Relaxed structures: CdZn2S2Se

In CdZn2S2Se, every Zn atom was replaced by Be or Mg. Each began in the structure of CdZn2S2Se, and the atoms and the lattice relaxed within its symmetry.

CdZn2S2Se (Imm2), relaxed in r2SCAN (our DFT code):
{"group": "Imm2", "cell": {"a": 3.948, "b": 12.028, "c": 5.641}, "sites": [["Cd", "2a", 0, 0, 0.9796], ["S", "4d", 0, 0.1781, 0.7358], ["Se", "2b", 0, 0.5, 0.7852], ["Zn", "4d", 0, 0.3246, 0.0068]]}

CdZn2S2Se (Imm2), relaxed in PBEsol+U (VASP):
{"group": "Imm2", "cell": {"a": 3.88, "b": 11.837, "c": 5.551}, "sites": [["Cd", "2a", 0, 0, 0.0219], ["S", "4d", 0, 0.1799, 0.2668], ["Se", "2b", 0, 0.5, 0.2092], ["Zn", "4d", 0, 0.3238, 0.9927]]}

CdZn2S2Se (Imm2), relaxed in vdW-DF3-opt2 (Quantum ESPRESSO):
{"group": "Imm2", "cell": {"a": 3.949, "b": 12.028, "c": 5.65}, "sites": [["Cd", "2a", 0, 0, 0.9793], ["S", "4d", 0, 0.178, 0.7356], ["Se", "2b", 0, 0.5, 0.7854], ["Zn", "4d", 0, 0.3244, 0.007]]}

CdZn2S2Se (Imm2), relaxed in r2SCAN+D4 (our DFT code):
{"group": "Imm2", "cell": {"a": 3.932, "b": 11.984, "c": 5.62}, "sites": [["Cd", "2a", 0, 0, 0.0209], ["S", "4d", 0, 0.1781, 0.2642], ["Se", "2b", 0, 0.5, 0.2146], ["Zn", "4d", 0, 0.3246, 0.9931]]}

CdZn2S2Se (Imm2), relaxed in optB88-vdW (CP2K):
{"group": "Imm2", "cell": {"a": 4.001, "b": 12.183, "c": 5.704}, "sites": [["Cd", "2a", 0, 0, 0.0212], ["S", "4d", 0, 0.1781, 0.2639], ["Se", "2b", 0, 0.5, 0.2159], ["Zn", "4d", 0, 0.3249, 0.9926]]}

CdBe2S2Se (Imm2), relaxed in PBEsol (our DFT code):
{"group": "Imm2", "cell": {"a": 3.621, "b": 11.205, "c": 5.289}, "sites": [["Be", "4d", 0, 0.3216, 0.006], ["Cd", "2a", 0, 0, 0.9711], ["S", "4d", 0, 0.1908, 0.7224], ["Se", "2b", 0, 0.5, 0.8221]]}

CdBe2S2Se (Imm2), relaxed in PBEsol+U (VASP):
{"group": "Imm2", "cell": {"a": 3.623, "b": 11.217, "c": 5.293}, "sites": [["Be", "4d", 0, 0.3215, 0.0061], ["Cd", "2a", 0, 0, 0.9709], ["S", "4d", 0, 0.191, 0.7221], ["Se", "2b", 0, 0.5, 0.8227]]}

CdBe2S2Se (Imm2), relaxed in vdW-DF3-opt2 (Quantum ESPRESSO):
{"group": "Imm2", "cell": {"a": 3.638, "b": 11.288, "c": 5.327}, "sites": [["Be", "4d", 0, 0.3212, 0.0058], ["Cd", "2a", 0, 0, 0.9709], ["S", "4d", 0, 0.1917, 0.7216], ["Se", "2b", 0, 0.5, 0.8242]]}

CdBe2S2Se (Imm2), relaxed in r2SCAN+D4 (our DFT code):
{"group": "Imm2", "cell": {"a": 3.633, "b": 11.268, "c": 5.305}, "sites": [["Be", "4d", 0, 0.3216, 0.0054], ["Cd", "2a", 0, 0, 0.9712], ["S", "4d", 0, 0.1911, 0.7226], ["Se", "2b", 0, 0.5, 0.8228]]}

CdMg2S2Se (Imm2), relaxed in PBEsol (our DFT code):
{"group": "Imm2", "cell": {"a": 4.108, "b": 12.306, "c": 5.775}, "sites": [["Cd", "2a", 0, 0, 0.0171], ["Mg", "4d", 0, 0.3263, 0.9907], ["S", "4d", 0, 0.1718, 0.2574], ["Se", "2b", 0, 0.5, 0.2367]]}

CdMg2S2Se (Imm2), relaxed in PBEsol+U (VASP):
{"group": "Imm2", "cell": {"a": 4.108, "b": 12.308, "c": 5.775}, "sites": [["Cd", "2a", 0, 0, 0.0172], ["Mg", "4d", 0, 0.3262, 0.9907], ["S", "4d", 0, 0.1721, 0.2579], ["Se", "2b", 0, 0.5, 0.2357]]}

CdMg2S2Se (Imm2), relaxed in vdW-DF3-opt2 (Quantum ESPRESSO):
{"group": "Imm2", "cell": {"a": 4.122, "b": 12.381, "c": 5.803}, "sites": [["Cd", "2a", 0, 0, 0.0177], ["Mg", "4d", 0, 0.326, 0.9908], ["S", "4d", 0, 0.1731, 0.2589], ["Se", "2b", 0, 0.5, 0.2329]]}

CdMg2S2Se (Imm2), relaxed in r2SCAN+D4 (our DFT code):
{"group": "Imm2", "cell": {"a": 4.102, "b": 12.337, "c": 5.778}, "sites": [["Cd", "2a", 0, 0, 0.0176], ["Mg", "4d", 0, 0.3263, 0.9912], ["S", "4d", 0, 0.1729, 0.2583], ["Se", "2b", 0, 0.5, 0.2333]]}
